GePb3C6 (Cm)

This crystal was modelled from GeSi3C6 (Cm; itself made from C by substitution) by replacing Si by Pb.

How was it computed?
PBE: plane-wave DFT (VASP), gave the structure
PET-MAD-S 1.6: machine-learned potential, relaxed for itself

Computing times, on virtual CPUs of a shared server
Method | k-points | One run
PBE (VASP) | 11×8×11 | 4.3 min on 16 CPUs
rSCAN (VASP) | 11×8×11 | 9.1 min on 16 CPUs
PET-MAD-S 1.6 | n/a | under 1 s on 1 CPU
One run is the wall time to compute the 10-atom cell from scratch, at fixed geometry with those k-points, plus any analysis of its bands, orbitals and charges, which differs between methods.

An atom moved by 1.2 Å as the cell relaxed, so its bonds may not be those that it was built with. The cell's proportions changed by 62% as it relaxed. A machine-learned potential finds that this structure, once disturbed, distorts and gains at least 497 meV per atom. The density of states is a broadened average over interpolated bands, and can be 20% or more from the value at the Fermi level itself. The formation energy's elemental references include diamond-cubic C.

Where are the atoms?
{"space_group": "Cm (No. 8)", "abc_angstrom": [20.879, 2.722, 6.276], "angles": [90, 94.01, 90], "sites": [["C", "2a", 0.0517, 0, 0.0017], ["C", "2a", 0.7656, 0, 0.8921], ["C", "2a", 0.7064, 0, 0.9919], ["C", "2a", 0.5252, 0, 0.9437], ["C", "2a", 0.1763, 0, 0.0381], ["C", "2a", 0.1141, 0, 0.1235], ["Pb", "2a", 0.6091, 0, 0.4715], ["Pb", "2a", 0.4349, 0, 0.6993], ["Pb", "2a", 0.2637, 0, 0.5455], ["Ge", "2a", 0.8531, 0, 0.0426]]}

What is known of its stability?
At 0 K, PET-MAD-S 1.6 finds almost no stiffness against one strain. In PBE it is unstable against its elements.

What does the calculation predict?
Method | Formation energy (eV/atom) | Volume per atom (Å³) | Density of states at E_F (states/eV per atom)
PBE | 0.899 | 17.79 | 0.28
PET-MAD-S 1.6 | 0.977 | 17.01 | n/a

It has no band gap in PBE, and the states at the Fermi level are mainly C p and Pb p.